Relaxed structures: Ba2Pd4AuGe3

In Ba2Pd4AuGe3, one Au atom in 4 was replaced by Cu, Zn or Hg. All runs used one cell of 40 atoms, in which the atoms and the lattice relaxed.

Ba2Pd4AuGe3 (P-4m2), relaxed in r2SCAN:
{"group": "P-4m2", "cell": {"a": 4.574, "c": 10.246}, "sites": [["Au", "1c", 0.5, 0.5, 0.5], ["Ba", "2g", 0, 0.5, 0.2546], ["Ge", "1d", 0, 0, 0.5], ["Ge", "2g", 0, 0.5, 0.8901], ["Pd", "1a", 0, 0, 0], ["Pd", "1b", 0.5, 0.5, 0], ["Pd", "2g", 0, 0.5, 0.6425]]}

Ba2Pd4AuGe3 (P-4m2), relaxed in PBEsol:
{"group": "P-4m2", "cell": {"a": 4.465, "c": 10.383}, "sites": [["Au", "1c", 0.5, 0.5, 0.5], ["Ba", "2g", 0, 0.5, 0.2547], ["Ge", "1d", 0, 0, 0.5], ["Ge", "2g", 0, 0.5, 0.8853], ["Pd", "1a", 0, 0, 0], ["Pd", "1b", 0.5, 0.5, 0], ["Pd", "2g", 0, 0.5, 0.6431]]}

Ba2Pd4AuGe3 (P-4m2), relaxed in HSE06:
{"group": "P-4m2", "cell": {"a": 4.578, "c": 10.244}, "sites": [["Au", "1c", 0.5, 0.5, 0.5], ["Ba", "2g", 0, 0.5, 0.2551], ["Ge", "1d", 0, 0, 0.5], ["Ge", "2g", 0, 0.5, 0.8939], ["Pd", "1a", 0, 0, 0], ["Pd", "1b", 0.5, 0.5, 0], ["Pd", "2g", 0, 0.5, 0.6462]]}

Ba2Pd4AuGe3 (P-4m2), relaxed in HISS:
{"group": "P-4m2", "cell": {"a": 4.57, "c": 10.246}, "sites": [["Au", "1c", 0.5, 0.5, 0.5], ["Ba", "2g", 0, 0.5, 0.2555], ["Ge", "1d", 0, 0, 0.5], ["Ge", "2g", 0, 0.5, 0.8957], ["Pd", "1a", 0, 0, 0], ["Pd", "1b", 0.5, 0.5, 0], ["Pd", "2g", 0, 0.5, 0.6481]]}

Cu substituting for Au in Ba2Pd4AuGe3 (P-4m2), 1 in 4, relaxed in r2SCAN:
{"group": "I-4m2", "cell": {"a": 9.116, "c": 20.466}, "sites": [["Au", "2d", 0, 0.5, 0.75], ["Au", "4e", 0, 0, 0.2495], ["Ba", "8i", 0, 0.2481, 0.3734], ["Ba", "8i", 0, 0.2495, 0.8718], ["Cu", "2c", 0, 0.5, 0.25], ["Ge", "8h", 0.2451, 0.2549, 0.25], ["Ge", "8i", 0, 0.2503, 0.0569], ["Ge", "8i", 0, 0.2509, 0.555], ["Pd", "2a", 0, 0, 0], ["Pd", "2b", 0, 0, 0.5], ["Pd", "4f", 0, 0.5, 0.0003], ["Pd", "8g", 0.2482, 0.2482, 0], ["Pd", "8i", 0, 0.2502, 0.6789], ["Pd", "8i", 0, 0.2606, 0.1835]]}

Cu substituting for Au in Ba2Pd4AuGe3 (P-4m2), 1 in 4, relaxed in PBEsol:
{"group": "I-4m2", "cell": {"a": 8.902, "c": 20.724}, "sites": [["Au", "2d", 0, 0.5, 0.75], ["Au", "4e", 0, 0, 0.2491], ["Ba", "8i", 0, 0.2483, 0.3729], ["Ba", "8i", 0, 0.2495, 0.872], ["Cu", "2c", 0, 0.5, 0.25], ["Ge", "8h", 0.2476, 0.2524, 0.25], ["Ge", "8i", 0, 0.2503, 0.0595], ["Ge", "8i", 0, 0.2507, 0.5572], ["Pd", "2a", 0, 0, 0], ["Pd", "2b", 0, 0, 0.5], ["Pd", "4f", 0, 0.5, 0.0005], ["Pd", "8g", 0.248, 0.248, 0], ["Pd", "8i", 0, 0.2501, 0.6786], ["Pd", "8i", 0, 0.2609, 0.1831]]}

Cu substituting for Au in Ba2Pd4AuGe3 (P-4m2), 1 in 4, relaxed in HSE06:
{"group": "I-4m2", "cell": {"a": 9.144, "c": 20.4}, "sites": [["Au", "2d", 0, 0.5, 0.75], ["Au", "4e", 0, 0, 0.25], ["Ba", "8i", 0, 0.2487, 0.373], ["Ba", "8i", 0, 0.2492, 0.8716], ["Cu", "2c", 0, 0.5, 0.25], ["Ge", "8h", 0.2456, 0.2544, 0.25], ["Ge", "8i", 0, 0.2501, 0.0545], ["Ge", "8i", 0, 0.2509, 0.5531], ["Pd", "2a", 0, 0, 0], ["Pd", "2b", 0, 0, 0.5], ["Pd", "4f", 0, 0.5, 0.0003], ["Pd", "8g", 0.2492, 0.2492, 0], ["Pd", "8i", 0, 0.2504, 0.6771], ["Pd", "8i", 0, 0.2588, 0.1815]]}

Zn substituting for Au in Ba2Pd4AuGe3 (P-4m2), 1 in 4, relaxed in r2SCAN:
{"group": "I-4m2", "cell": {"a": 9.125, "c": 20.485}, "sites": [["Au", "2d", 0, 0.5, 0.75], ["Au", "4e", 0, 0, 0.2493], ["Ba", "8i", 0, 0.2455, 0.3739], ["Ba", "8i", 0, 0.2502, 0.8721], ["Ge", "8h", 0.2482, 0.2518, 0.25], ["Ge", "8i", 0, 0.2502, 0.0573], ["Ge", "8i", 0, 0.2512, 0.5547], ["Pd", "2a", 0, 0, 0], ["Pd", "2b", 0, 0, 0.5], ["Pd", "4f", 0, 0.5, 0.0007], ["Pd", "8g", 0.2477, 0.2477, 0], ["Pd", "8i", 0, 0.2504, 0.6788], ["Pd", "8i", 0, 0.2611, 0.1844], ["Zn", "2c", 0, 0.5, 0.25]]}

Zn substituting for Au in Ba2Pd4AuGe3 (P-4m2), 1 in 4, relaxed in PBEsol:
{"group": "I-4m2", "cell": {"a": 8.927, "c": 20.679}, "sites": [["Au", "2d", 0, 0.5, 0.75], ["Au", "4e", 0, 0, 0.2494], ["Ba", "8i", 0, 0.2463, 0.3735], ["Ba", "8i", 0, 0.2499, 0.8724], ["Ge", "8h", 0.2492, 0.2508, 0.75], ["Ge", "8i", 0, 0.2504, 0.0594], ["Ge", "8i", 0, 0.2509, 0.5566], ["Pd", "2a", 0, 0, 0], ["Pd", "2b", 0, 0, 0.5], ["Pd", "4f", 0, 0.5, 0.0008], ["Pd", "8g", 0.2474, 0.2474, 0], ["Pd", "8i", 0, 0.2504, 0.6784], ["Pd", "8i", 0, 0.2605, 0.1839], ["Zn", "2c", 0, 0.5, 0.25]]}

Zn substituting for Au in Ba2Pd4AuGe3 (P-4m2), 1 in 4, relaxed in HSE06:
{"group": "I-4m2", "cell": {"a": 9.154, "c": 20.408}, "sites": [["Au", "2d", 0, 0.5, 0.75], ["Au", "4e", 0, 0, 0.2493], ["Ba", "8i", 0, 0.2451, 0.3735], ["Ba", "8i", 0, 0.25, 0.8721], ["Ge", "8h", 0.2492, 0.2508, 0.25], ["Ge", "8i", 0, 0.25, 0.0551], ["Ge", "8i", 0, 0.2513, 0.5527], ["Pd", "2a", 0, 0, 0], ["Pd", "2b", 0, 0, 0.5], ["Pd", "4f", 0, 0.5, 0.0011], ["Pd", "8g", 0.2486, 0.2486, 0], ["Pd", "8i", 0, 0.2506, 0.6771], ["Pd", "8i", 0, 0.2605, 0.1827], ["Zn", "2c", 0, 0.5, 0.25]]}

Hg substituting for Au in Ba2Pd4AuGe3 (P-4m2), 1 in 4, relaxed in r2SCAN:
{"group": "I-4m2", "cell": {"a": 9.162, "c": 20.528}, "sites": [["Au", "2d", 0, 0.5, 0.75], ["Au", "4e", 0, 0, 0.2501], ["Ba", "8i", 0, 0.2467, 0.3734], ["Ba", "8i", 0, 0.2504, 0.8732], ["Ge", "8h", 0.2455, 0.2545, 0.75], ["Ge", "8i", 0, 0.2502, 0.0549], ["Ge", "8i", 0, 0.2504, 0.5545], ["Hg", "2c", 0, 0.5, 0.25], ["Pd", "2a", 0, 0, 0], ["Pd", "2b", 0, 0, 0.5], ["Pd", "4f", 0, 0.5, 0.0005], ["Pd", "8g", 0.2497, 0.2497, 0], ["Pd", "8i", 0, 0.2484, 0.1785], ["Pd", "8i", 0, 0.2505, 0.6783]]}

Hg substituting for Au in Ba2Pd4AuGe3 (P-4m2), 1 in 4, relaxed in PBEsol:
{"group": "I-4m2", "cell": {"a": 8.954, "c": 20.761}, "sites": [["Au", "2d", 0, 0.5, 0.75], ["Au", "4e", 0, 0, 0.2505], ["Ba", "8i", 0, 0.2474, 0.3735], ["Ba", "8i", 0, 0.2503, 0.8733], ["Ge", "8h", 0.2452, 0.2548, 0.75], ["Ge", "8i", 0, 0.2501, 0.0573], ["Ge", "8i", 0, 0.2503, 0.5566], ["Hg", "2c", 0, 0.5, 0.25], ["Pd", "2a", 0, 0, 0], ["Pd", "2b", 0, 0, 0.5], ["Pd", "4f", 0, 0.5, 0.0004], ["Pd", "8g", 0.2493, 0.2493, 0], ["Pd", "8i", 0, 0.248, 0.1786], ["Pd", "8i", 0, 0.2505, 0.6779]]}

Hg substituting for Au in Ba2Pd4AuGe3 (P-4m2), 1 in 4, relaxed in HSE06:
{"group": "I-4m2", "cell": {"a": 9.163, "c": 20.57}, "sites": [["Au", "2d", 0, 0.5, 0.75], ["Au", "4e", 0, 0, 0.2498], ["Ba", "8i", 0, 0.2461, 0.3729], ["Ba", "8i", 0, 0.2503, 0.8731], ["Ge", "8h", 0.2443, 0.2557, 0.75], ["Ge", "8i", 0, 0.2502, 0.0531], ["Ge", "8i", 0, 0.2505, 0.5526], ["Hg", "2c", 0, 0.5, 0.25], ["Pd", "2a", 0, 0, 0], ["Pd", "2b", 0, 0, 0.5], ["Pd", "4f", 0, 0.5, 0.0007], ["Pd", "8g", 0.2498, 0.2498, 0], ["Pd", "8i", 0, 0.249, 0.1765], ["Pd", "8i", 0, 0.2505, 0.6763]]}

Hg substituting for Au in Ba2Pd4AuGe3 (P-4m2), 1 in 4, relaxed in HISS:
{"group": "I-4m2", "cell": {"a": 9.144, "c": 20.59}, "sites": [["Au", "2d", 0, 0.5, 0.75], ["Au", "4e", 0, 0, 0.2496], ["Ba", "8i", 0, 0.2461, 0.3726], ["Ba", "8i", 0, 0.2501, 0.8731], ["Ge", "8h", 0.2432, 0.2568, 0.75], ["Ge", "8i", 0, 0.2502, 0.0522], ["Ge", "8i", 0, 0.2505, 0.5517], ["Hg", "2c", 0, 0.5, 0.25], ["Pd", "2a", 0, 0, 0], ["Pd", "2b", 0, 0, 0.5], ["Pd", "4f", 0, 0.5, 0.0008], ["Pd", "8g", 0.2498, 0.2498, 0], ["Pd", "8i", 0, 0.2493, 0.1754], ["Pd", "8i", 0, 0.2506, 0.6753]]}
